Relaxed structures: BaAgPb6

In BaAgPb6, a fraction x of the Ag atoms was replaced by Au. Every composition used one cell of 16 atoms with 2 of these sites, and the atoms and the lattice relaxed.

Ba2AgAuPb12 (I4/mmm), relaxed in PBEsol (VASP):
{"group": "I4/mmm", "cell": {"a": 7.017, "c": 21.113}, "sites": [["Ag", "2b", 0, 0, 0.5], ["Au", "2a", 0, 0, 0], ["Ba", "4e", 0, 0, 0.2485], ["Pb", "8g", 0, 0.5, 0.1763], ["Pb", "16m", 0.2486, 0.2486, 0.0815]]}

BaAuPb6 (P4/mmm), relaxed in r2SCAN (VASP):
{"group": "P4/mmm", "cell": {"a": 5.022, "c": 10.665}, "sites": [["Au", "1b", 0, 0, 0.5], ["Ba", "1a", 0, 0, 0], ["Pb", "2h", 0.5, 0.5, 0.1486], ["Pb", "4i", 0, 0.5, 0.3375]]}

BaAuPb6 (P4/mmm), relaxed in PBEsol (VASP):
{"group": "P4/mmm", "cell": {"a": 4.953, "c": 10.595}, "sites": [["Au", "1b", 0, 0, 0.5], ["Ba", "1a", 0, 0, 0], ["Pb", "2h", 0.5, 0.5, 0.1472], ["Pb", "4i", 0, 0.5, 0.3376]]}
